Relaxed structures: CsInTe3

In CsInTe3, every Te atom was replaced by S or Se. Each began in the structure of CsInTe3, and the atoms and the lattice relaxed within its symmetry.

CsInTe3 (P21/c), relaxed in PBEsol (VASP):
{"group": "P2_1/c", "cell": {"a": 7.908, "b": 13.188, "c": 7.839, "beta": 96.69}, "sites": [["Cs", "4e", 0.272, 0.564, 0.7821], ["In", "4e", 0.147, 0.2207, 0.6306], ["Te", "4e", 0.0591, 0.6652, 0.1688], ["Te", "4e", 0.2536, 0.0504, 0.8337], ["Te", "4e", 0.4431, 0.1776, 0.0722]]}

CsInSe3 (P21/c), held on the lattice of CsInTe3, relaxed in PBEsol (VASP):
{"group": "P2_1/c", "cell": {"a": 7.914, "b": 13.193, "c": 7.834, "beta": 96.71}, "sites": [["Cs", "4e", 0.2404, 0.5699, 0.7251], ["In", "4e", 0.1664, 0.2329, 0.6288], ["Se", "4e", 0.0109, 0.6747, 0.154], ["Se", "4e", 0.281, 0.0723, 0.8041], ["Se", "4e", 0.4221, 0.1575, 0.0483]]}
